Relaxed structures: LuGa3

The outermost plane of Ga on both faces of a (111) film of LuGa3 was replaced by Al, In or Tl. The film has 16 atoms in its cell. They relaxed, at the in-plane lattice that an earlier step gave it.

A (111) film of LuGa3, about 10 Å thick, relaxed in PBE (VASP):
16
Lattice="5.969 0 0 -2.9845 5.1693 0 0 0 20.3152" pbc="T T F"
Ga 0 1.655 6.346
Ga -1.551 4.342 6.346
Ga 1.551 4.342 6.346
Lu 2.985 1.723 6.565
Ga 1.462 0.844 8.908
Ga 4.507 0.844 8.908
Lu 0 3.446 8.943
Ga 2.985 3.482 8.908
Lu 0 0 11.372
Ga -1.462 2.602 11.407
Ga 1.462 2.602 11.407
Ga 0 5.134 11.407
Lu 2.985 1.723 13.75
Ga 0 1.791 13.969
Ga -1.433 4.274 13.969
Ga 1.433 4.274 13.969

A (111) film of LuGa3, about 10 Å thick, with Al for the outermost Ga, relaxed in PBE (VASP):
16
Lattice="5.969 0 0 -2.9845 5.1693 0 0 0 20.6251" pbc="T T F"
Al 0 1.701 6.532
Al -1.511 4.319 6.532
Al 1.511 4.319 6.532
Lu 2.985 1.723 6.682
Ga 1.454 0.839 9.003
Ga 4.515 0.839 9.003
Ga 2.985 3.49 9.003
Lu 0 3.446 9.184
Lu 0 0 11.441
Ga -1.454 2.607 11.623
Ga 1.454 2.607 11.623
Ga 0 5.125 11.623
Lu 2.985 1.723 13.943
Al 0 1.745 14.093
Al -1.473 4.297 14.093
Al 1.473 4.297 14.093

A (111) film of LuGa3, about 10 Å thick, with In for the outermost Ga, relaxed in PBE (VASP):
16
Lattice="5.969 0 0 -2.9845 5.1693 0 0 0 20.6251" pbc="T T F"
In 0 1.721 6.109
In -1.494 4.309 6.109
In 1.494 4.309 6.109
Lu 2.985 1.723 6.786
Ga 1.458 0.842 9.081
Ga 4.511 0.842 9.081
Lu 0 3.446 9.075
Ga 2.985 3.486 9.081
Lu 0 0 11.55
Ga -1.458 2.605 11.544
Ga 1.458 2.605 11.544
Ga 0 5.129 11.544
Lu 2.985 1.723 13.839
In 0 1.725 14.516
In -1.491 4.307 14.516
In 1.491 4.307 14.516

A (111) film of LuGa3, about 10 Å thick, with Tl for the outermost Ga, relaxed in PBE (VASP):
16
Lattice="5.969 0 0 -2.9845 5.1693 0 0 0 20.6251" pbc="T T F"
Tl 0 1.722 5.888
Tl -1.493 4.308 5.888
Tl 1.493 4.308 5.888
Lu 2.985 1.723 6.802
Lu 0 3.446 8.993
Ga 1.458 0.842 9.123
Ga 4.511 0.842 9.123
Ga 2.985 3.486 9.123
Ga -1.458 2.604 11.502
Ga 1.458 2.604 11.502
Ga 0 5.13 11.502
Lu 0 0 11.632
Lu 2.985 1.723 13.823
Tl 0 1.724 14.737
Tl -1.491 4.307 14.737
Tl 1.491 4.307 14.737
